Relaxed structures: UV2

A uniaxial stress strained UV2 along [001]. Positive strain is tensile. The atoms and the rest of the lattice relaxed, so that the only stress is the imposed one.

UV2 (Fd-3m), relaxed in r2SCAN (our DFT code):
{"group": "Fd-3m", "origin": 2, "cell": {"a": 7.265}, "sites": [["U", "8a", 0.125, 0.125, 0.125], ["V", "16d", 0, 0, 0.5]]}

UV2 (Fd-3m), relaxed in PBEsol+SOC (our DFT code):
{"group": "Fd-3m", "origin": 2, "cell": {"a": 7.208}, "sites": [["U", "8a", 0.125, 0.125, 0.125], ["V", "16d", 0, 0, 0.5]]}

UV2 (Fd-3m), relaxed in N12 (VASP):
{"group": "Fd-3m", "origin": 2, "cell": {"a": 7.244}, "sites": [["U", "8a", 0.125, 0.125, 0.125], ["V", "16d", 0, 0, 0.5]]}

UV2 (Fd-3m), relaxed in r2SCAN+SOC (our DFT code):
{"group": "Fd-3m", "origin": 2, "cell": {"a": 7.276}, "sites": [["U", "8a", 0.125, 0.125, 0.125], ["V", "16d", 0, 0, 0.5]]}

UV2 (Fd-3m), relaxed in HISS (our DFT code):
{"group": "Fd-3m", "origin": 2, "cell": {"a": 7.215}, "sites": [["U", "8a", 0.125, 0.125, 0.125], ["V", "16d", 0, 0, 0.5]]}

UV2 (Fd-3m), relaxed in HSE06 (our DFT code):
{"group": "Fd-3m", "origin": 2, "cell": {"a": 7.224}, "sites": [["U", "8a", 0.125, 0.125, 0.125], ["V", "16d", 0, 0, 0.5]]}

UV2 (Fd-3m), +1.5% uniaxial strain along [001], relaxed in r2SCAN (our DFT code):
{"group": "I4_1/amd", "origin": 2, "cell": {"a": 5.113, "c": 7.374}, "sites": [["U", "4b", 0, 0.25, 0.375], ["V", "8c", 0, 0, 0]]}

UV2 (Fd-3m), +1.5% uniaxial strain along [001], relaxed in PBEsol (our DFT code):
{"group": "I4_1/amd", "origin": 2, "cell": {"a": 5.065, "c": 7.306}, "sites": [["U", "4b", 0, 0.25, 0.375], ["V", "8c", 0, 0, 0]]}

UV2 (Fd-3m), +3% uniaxial strain along [001], relaxed in r2SCAN (our DFT code):
{"group": "I4_1/amd", "origin": 2, "cell": {"a": 5.091, "c": 7.483}, "sites": [["U", "4b", 0, 0.25, 0.375], ["V", "8c", 0, 0, 0]]}

UV2 (Fd-3m), +3% uniaxial strain along [001], relaxed in PBEsol (our DFT code):
{"group": "I4_1/amd", "origin": 2, "cell": {"a": 5.041, "c": 7.414}, "sites": [["U", "4b", 0, 0.25, 0.375], ["V", "8c", 0, 0, 0]]}

UV2 (Fd-3m), +3% uniaxial strain along [001], relaxed in PBEsol+SOC (our DFT code):
{"group": "I4_1/amd", "origin": 2, "cell": {"a": 5.05, "c": 7.424}, "sites": [["U", "4b", 0, 0.25, 0.375], ["V", "8c", 0, 0, 0]]}

UV2 (Fd-3m), +3% uniaxial strain along [001], relaxed in N12 (VASP):
{"group": "I4_1/amd", "origin": 2, "cell": {"a": 5.079, "c": 7.461}, "sites": [["U", "4b", 0, 0.25, 0.375], ["V", "8c", 0, 0, 0]]}

UV2 (Fd-3m), +3% uniaxial strain along [001], relaxed in r2SCAN+SOC (our DFT code):
{"group": "I4_1/amd", "origin": 2, "cell": {"a": 5.099, "c": 7.494}, "sites": [["U", "4b", 0, 0.25, 0.375], ["V", "8c", 0, 0, 0]]}

UV2 (Fd-3m), +3% uniaxial strain along [001], relaxed in HISS (our DFT code):
{"group": "I4_1/amd", "origin": 2, "cell": {"a": 5.058, "c": 7.432}, "sites": [["U", "4b", 0, 0.25, 0.375], ["V", "8c", 0, 0, 0]]}

UV2 (Fd-3m), +4.5% uniaxial strain along [001], relaxed in r2SCAN (our DFT code):
{"group": "I4_1/amd", "origin": 2, "cell": {"a": 5.068, "c": 7.592}, "sites": [["U", "4b", 0, 0.25, 0.375], ["V", "8c", 0, 0, 0]]}

UV2 (Fd-3m), +4.5% uniaxial strain along [001], relaxed in PBEsol (our DFT code):
{"group": "I4_1/amd", "origin": 2, "cell": {"a": 5.018, "c": 7.522}, "sites": [["U", "4b", 0, 0.25, 0.375], ["V", "8c", 0, 0, 0]]}

UV2 (Fd-3m), +4.5% uniaxial strain along [001], relaxed in PBEsol+SOC (our DFT code):
{"group": "I4_1/amd", "origin": 2, "cell": {"a": 5.027, "c": 7.532}, "sites": [["U", "4b", 0, 0.25, 0.375], ["V", "8c", 0, 0, 0]]}

UV2 (Fd-3m), +4.5% uniaxial strain along [001], relaxed in N12 (VASP):
{"group": "I4_1/amd", "origin": 2, "cell": {"a": 5.058, "c": 7.57}, "sites": [["U", "4b", 0, 0.25, 0.375], ["V", "8c", 0, 0, 0]]}

UV2 (Fd-3m), +4.5% uniaxial strain along [001], relaxed in r2SCAN+SOC (our DFT code):
{"group": "I4_1/amd", "origin": 2, "cell": {"a": 5.077, "c": 7.603}, "sites": [["U", "4b", 0, 0.25, 0.375], ["V", "8c", 0, 0, 0]]}

UV2 (Fd-3m), +4.5% uniaxial strain along [001], relaxed in HISS (our DFT code):
{"group": "I4_1/amd", "origin": 2, "cell": {"a": 5.038, "c": 7.54}, "sites": [["U", "4b", 0, 0.25, 0.375], ["V", "8c", 0, 0, 0]]}

UV2 (Fd-3m), +4.5% uniaxial strain along [001], relaxed in HSE06 (our DFT code):
{"group": "I4_1/amd", "origin": 2, "cell": {"a": 5.043, "c": 7.549}, "sites": [["U", "4b", 0, 0.25, 0.375], ["V", "8c", 0, 0, 0]]}

UV2 (Fd-3m), +4.5% uniaxial strain along [001], other dimensions held, relaxed in r2SCAN (our DFT code):
{"group": "I4_1/amd", "origin": 2, "cell": {"a": 5.137, "c": 7.592}, "sites": [["U", "4b", 0, 0.25, 0.375], ["V", "8c", 0, 0, 0]]}

UV2 (Fd-3m), +4.5% uniaxial strain along [001], other dimensions held, relaxed in PBEsol (our DFT code):
{"group": "I4_1/amd", "origin": 2, "cell": {"a": 5.089, "c": 7.522}, "sites": [["U", "4b", 0, 0.25, 0.375], ["V", "8c", 0, 0, 0]]}

UV2 (Fd-3m), +4.5% uniaxial strain along [001], other dimensions held, relaxed in PBEsol+SOC (our DFT code):
{"group": "I4_1/amd", "origin": 2, "cell": {"a": 5.097, "c": 7.532}, "sites": [["U", "4b", 0, 0.25, 0.375], ["V", "8c", 0, 0, 0]]}

UV2 (Fd-3m), +4.5% uniaxial strain along [001], other dimensions held, relaxed in N12 (VASP):
{"group": "I4_1/amd", "origin": 2, "cell": {"a": 5.122, "c": 7.57}, "sites": [["U", "4b", 0, 0.25, 0.375], ["V", "8c", 0, 0, 0]]}

UV2 (Fd-3m), +4.5% uniaxial strain along [001], other dimensions held, relaxed in r2SCAN+SOC (our DFT code):
{"group": "I4_1/amd", "origin": 2, "cell": {"a": 5.145, "c": 7.603}, "sites": [["U", "4b", 0, 0.25, 0.375], ["V", "8c", 0, 0, 0]]}

UV2 (Fd-3m), +4.5% uniaxial strain along [001], other dimensions held, relaxed in HISS (our DFT code):
{"group": "I4_1/amd", "origin": 2, "cell": {"a": 5.102, "c": 7.54}, "sites": [["U", "4b", 0, 0.25, 0.375], ["V", "8c", 0, 0, 0]]}
